Relaxed structures: PdNi3Si4

Biaxial strain was applied to PdNi3Si4 in the (001) plane. Positive strain is tensile. Indices refer to the conventional cell of the ordered crystal (Pm). The atoms and the rest of the lattice relaxed, so that the only stress is the imposed one.

PdNi3Si4 (Pm), -0.75% biaxial strain in the (001) plane, relaxed in PBEsol (Quantum ESPRESSO):
{"group": "Pm", "cell": {"a": 5.209, "b": 3.326, "c": 5.739, "beta": 90.28}, "sites": [["Ni", "1a", 0.006, 0, 0.8154], ["Ni", "1b", 0.4941, 0.5, 0.3059], ["Ni", "1b", 0.9873, 0.5, 0.1889], ["Pd", "1a", 0.5065, 0, 0.6859], ["Si", "1a", 0.1746, 0, 0.4061], ["Si", "1a", 0.6851, 0, 0.0909], ["Si", "1b", 0.3092, 0.5, 0.9343], ["Si", "1b", 0.8372, 0.5, 0.5725]]}

PdNi3Si4 (Pm), +0.75% biaxial strain in the (001) plane, relaxed in PBEsol (Quantum ESPRESSO):
{"group": "Pm", "cell": {"a": 5.288, "b": 3.376, "c": 5.657, "beta": 90.25}, "sites": [["Ni", "1a", 0.0061, 0, 0.8159], ["Ni", "1b", 0.495, 0.5, 0.3055], ["Ni", "1b", 0.9877, 0.5, 0.1882], ["Pd", "1a", 0.5066, 0, 0.6849], ["Si", "1a", 0.1732, 0, 0.4048], ["Si", "1a", 0.6861, 0, 0.0937], ["Si", "1b", 0.309, 0.5, 0.9314], ["Si", "1b", 0.8364, 0.5, 0.5756]]}

PdNi3Si4 (Pm), +1.5% biaxial strain in the (001) plane, other dimensions held, relaxed in PBEsol (Quantum ESPRESSO):
{"group": "Pm", "cell": {"a": 5.327, "b": 3.401, "c": 5.698, "beta": 90.27}, "sites": [["Ni", "1a", 0.0053, 0, 0.8152], ["Ni", "1b", 0.4961, 0.5, 0.3044], ["Ni", "1b", 0.9888, 0.5, 0.1893], ["Pd", "1a", 0.5056, 0, 0.6856], ["Si", "1a", 0.1738, 0, 0.4055], ["Si", "1a", 0.6872, 0, 0.0934], ["Si", "1b", 0.3081, 0.5, 0.9313], ["Si", "1b", 0.8351, 0.5, 0.5754]]}
